Computed properties of Ta2Al3In (Fmmm)

Ta2Al3In was built from TaSn2 (I4/mcm) by replacing 75% of the Sn by Al in an ordered pattern, then replacing Sn by In.

How was it computed?
The geometry is from r2SCAN (our DFT code, 500 eV cutoff) under symmetry constraints. Values from the hybrid HSE06 (our DFT code), PBEsol (our DFT code) and the machine-learned potential PET-MAD-S 1.6 follow a separate relaxation.

Computing times, on virtual CPUs of a shared AMD EPYC server
Method | k-points | One run
r2SCAN (our DFT code) | 9×9×9 | 58 s on 1 CPU
PBEsol (our DFT code) | 9×9×9 | 44 s on 1 CPU
r2SCAN+SOC (our DFT code) | 9×9×9 | 2 min on 2 CPUs
OFR2 (VASP) | 9×9×9 | not given
HSE06 (our DFT code) | 7×7×7 | 53 s on 4 CPUs
PET-MAD-S 1.6 | n/a | under 1 s on 1 CPU
One run is the wall time to compute the 6-atom cell from scratch, at fixed geometry with those k-points, plus any analysis of its bands, orbitals and charges, which differs between methods.

HSE06 tends to make a metal's bands too wide and its moments too large, so a GGA is often nearer to measurement. The density of states is a broadened average over interpolated bands, and can be 20% or more from the value at the Fermi level itself.

What does the calculation predict?
Property | r2SCAN | HSE06 | PBEsol | PET-MAD-S 1.6
Formation energy (eV/atom) | 0.070 | 0.050 | 0.141 | 0.097
Volume per atom (Å³) | 22.11 | 22.09 | 21.77 | 21.67
Bulk modulus (GPa) | n/a | 102 | 98 | 89
Density of states at E_F (states/eV per atom) | 0.53 | 0.43 | 0.62 | n/a
Shear modulus (GPa) | n/a | 46 | 36 | 42
Debye temperature from elasticity (K) | n/a | 303 | 269 | 288
Highest phonon at Γ (cm⁻¹) | 353 | 356 | 350 | 334

It has no band gap in r2SCAN, and the states at the Fermi level are mainly Ta d and Al p. It has none in HSE06 either.

What is known of its stability?
At 0 K, r2SCAN finds no imaginary vibration at the zone centre, though PET-MAD-S 1.6 finds it unstable, with imaginary vibration at the zone centre (down to 82i cm⁻¹). In r2SCAN it is unstable against its elements.

Where are the atoms?
The crystal is orthorhombic (Fmmm). Its primitive cell in extended XYZ format, in Å:
6
Lattice="-3.5051 3.5051 2.7926 3.5051 -3.5051 2.7926 3.3875 3.3875 -2.7926" pbc="T T T"
In 1.753 -1.753 2.793
Al -1.753 1.753 2.793
Al 1.694 1.694 2.793
Al 1.694 1.694 0
Ta 0 0 4.189
Ta 0 0 1.396